Relaxed structures: HfZrS2Te2

Biaxial strain was applied to HfZrS2Te2 in the (100) plane. Positive strain is tensile. Indices refer to the conventional cell of the ordered crystal (Cm). The atoms and the rest of the lattice relaxed, so that the only stress is the imposed one.

HfZrS2Te2 (Cm), relaxed in HSE06+D3(BJ):
{"group": "Cm", "cell": {"a": 13.549, "b": 3.773, "c": 6.453, "beta": 113.71}, "sites": [["Hf", "2a", 0.4998, 0.5, 0.9859], ["S", "2a", 0.1107, 0.5, 0.9359], ["S", "2a", 0.3889, 0.5, 0.5684], ["Te", "2a", 0.148, 0, 0.4543], ["Te", "2a", 0.3525, 0, 0.0442], ["Zr", "2a", 0.0001, 0.5, 0.5114]]}

HfZrS2Te2 (Cm), -1% biaxial strain in the (100) plane, relaxed in r2SCAN+D3(BJ):
{"group": "Cm", "cell": {"a": 14.063, "b": 3.787, "c": 6.508, "beta": 112.38}, "sites": [["Hf", "2a", 0.4999, 0.5, 0.9853], ["S", "2a", 0.1054, 0.5, 0.9299], ["S", "2a", 0.3939, 0.5, 0.5762], ["Te", "2a", 0.1426, 0, 0.4452], ["Te", "2a", 0.3582, 0, 0.0519], ["Zr", "2a", 0, 0.5, 0.5114]]}

HfZrS2Te2 (Cm), -1% biaxial strain in the (100) plane, relaxed in rVV10:
{"group": "Cm", "cell": {"a": 14.101, "b": 3.815, "c": 6.565, "beta": 112.7}, "sites": [["Hf", "2a", 0.5, 0.5, 0.0152], ["S", "2a", 0.1079, 0, 0.4263], ["S", "2a", 0.3928, 0, 0.0681], ["Te", "2a", 0.1446, 0.5, 0.9505], ["Te", "2a", 0.3547, 0.5, 0.5515], ["Zr", "2a", 0.0001, 0.5, 0.4885]]}

HfZrS2Te2 (Cm), -1% biaxial strain in the (100) plane, relaxed in HSE06+D3(BJ):
{"group": "Cm", "cell": {"a": 13.559, "b": 3.735, "c": 6.388, "beta": 113.26}, "sites": [["Hf", "2a", 0.4998, 0.5, 0.9864], ["S", "2a", 0.1115, 0.5, 0.9358], ["S", "2a", 0.3881, 0.5, 0.5684], ["Te", "2a", 0.149, 0, 0.4542], ["Te", "2a", 0.3515, 0, 0.0444], ["Zr", "2a", 0.0002, 0.5, 0.5109]]}

HfZrS2Te2 (Cm), +1% biaxial strain in the (100) plane, relaxed in r2SCAN+D3(BJ):
{"group": "Cm", "cell": {"a": 14.013, "b": 3.864, "c": 6.639, "beta": 113.25}, "sites": [["Hf", "2a", 0.4999, 0.5, 0.984], ["S", "2a", 0.1039, 0.5, 0.93], ["S", "2a", 0.3954, 0.5, 0.5762], ["Te", "2a", 0.1409, 0, 0.445], ["Te", "2a", 0.3598, 0, 0.052], ["Zr", "2a", 0.0001, 0.5, 0.5128]]}

HfZrS2Te2 (Cm), +1% biaxial strain in the (100) plane, relaxed in rVV10:
{"group": "Cm", "cell": {"a": 14.023, "b": 3.892, "c": 6.697, "beta": 113.55}, "sites": [["Hf", "2a", 0.4999, 0.5, 0.0165], ["S", "2a", 0.1066, 0, 0.4262], ["S", "2a", 0.394, 0, 0.0681], ["Te", "2a", 0.1431, 0.5, 0.9503], ["Te", "2a", 0.3562, 0.5, 0.5519], ["Zr", "2a", 0.0002, 0.5, 0.487]]}

HfZrS2Te2 (Cm), +1% biaxial strain in the (100) plane, relaxed in HSE06+D3(BJ):
{"group": "Cm", "cell": {"a": 13.531, "b": 3.81, "c": 6.517, "beta": 114.12}, "sites": [["Hf", "2a", 0.0001, 0, 0.0148], ["S", "2a", 0.1103, 0, 0.4314], ["S", "2a", 0.3901, 0, 0.0643], ["Te", "2a", 0.1466, 0.5, 0.9556], ["Te", "2a", 0.3529, 0.5, 0.5461], ["Zr", "2a", 0.4999, 0, 0.4878]]}

HfZrS2Te2 (Cm), +2% biaxial strain in the (100) plane, relaxed in r2SCAN+D3(BJ):
{"group": "Cm", "cell": {"a": 13.982, "b": 3.902, "c": 6.705, "beta": 113.63}, "sites": [["Hf", "2a", 0.4998, 0.5, 0.9833], ["S", "2a", 0.1032, 0.5, 0.9299], ["S", "2a", 0.3962, 0.5, 0.5764], ["Te", "2a", 0.1401, 0, 0.4444], ["Te", "2a", 0.3606, 0, 0.0524], ["Zr", "2a", 0.0001, 0.5, 0.5138]]}

HfZrS2Te2 (Cm), +2% biaxial strain in the (100) plane, relaxed in rVV10:
{"group": "Cm", "cell": {"a": 13.979, "b": 3.93, "c": 6.763, "beta": 113.95}, "sites": [["Hf", "2a", 0.4999, 0.5, 0.0172], ["S", "2a", 0.1059, 0, 0.426], ["S", "2a", 0.3947, 0, 0.0682], ["Te", "2a", 0.1424, 0.5, 0.95], ["Te", "2a", 0.357, 0.5, 0.5523], ["Zr", "2a", 0.0002, 0.5, 0.4863]]}

HfZrS2Te2 (Cm), +2% biaxial strain in the (100) plane, relaxed in HSE06+D3(BJ):
{"group": "Cm", "cell": {"a": 13.504, "b": 3.848, "c": 6.582, "beta": 114.47}, "sites": [["Hf", "2a", 0.4999, 0.5, 0.9846], ["S", "2a", 0.1092, 0.5, 0.9353], ["S", "2a", 0.3905, 0.5, 0.5689], ["Te", "2a", 0.1462, 0, 0.4532], ["Te", "2a", 0.3542, 0, 0.0449], ["Zr", "2a", 0.5, 0, 0.5131]]}

HfZrS2Te2 (Cm), +2% biaxial strain in the (100) plane, other dimensions held, relaxed in r2SCAN+D3(BJ):
{"group": "Cm", "cell": {"a": 14.082, "b": 3.902, "c": 6.705, "beta": 113.25}, "sites": [["Hf", "2a", 0.4998, 0.5, 0.9833], ["S", "2a", 0.1022, 0.5, 0.9283], ["S", "2a", 0.3972, 0.5, 0.5779], ["Te", "2a", 0.1389, 0, 0.4426], ["Te", "2a", 0.3617, 0, 0.0542], ["Zr", "2a", 0.0001, 0.5, 0.5137]]}

HfZrS2Te2 (Cm), +2% biaxial strain in the (100) plane, other dimensions held, relaxed in rVV10:
{"group": "Cm", "cell": {"a": 14.108, "b": 3.93, "c": 6.764, "beta": 113.55}, "sites": [["Hf", "2a", 0.5, 0.5, 0.0172], ["S", "2a", 0.1046, 0, 0.4245], ["S", "2a", 0.3959, 0, 0.0697], ["Te", "2a", 0.1411, 0.5, 0.9481], ["Te", "2a", 0.3583, 0.5, 0.5542], ["Zr", "2a", 0.0001, 0.5, 0.4863]]}

HfZrS2Te2 (Cm), +2% biaxial strain in the (100) plane, other dimensions held, relaxed in HSE06+D3(BJ):
{"group": "Cm", "cell": {"a": 13.599, "b": 3.848, "c": 6.582, "beta": 114.16}, "sites": [["Hf", "2a", 0.4998, 0.5, 0.9847], ["S", "2a", 0.1081, 0.5, 0.9341], ["S", "2a", 0.3915, 0.5, 0.5701], ["Te", "2a", 0.1453, 0, 0.4516], ["Te", "2a", 0.3551, 0, 0.0464], ["Zr", "2a", 0.0002, 0.5, 0.5131]]}
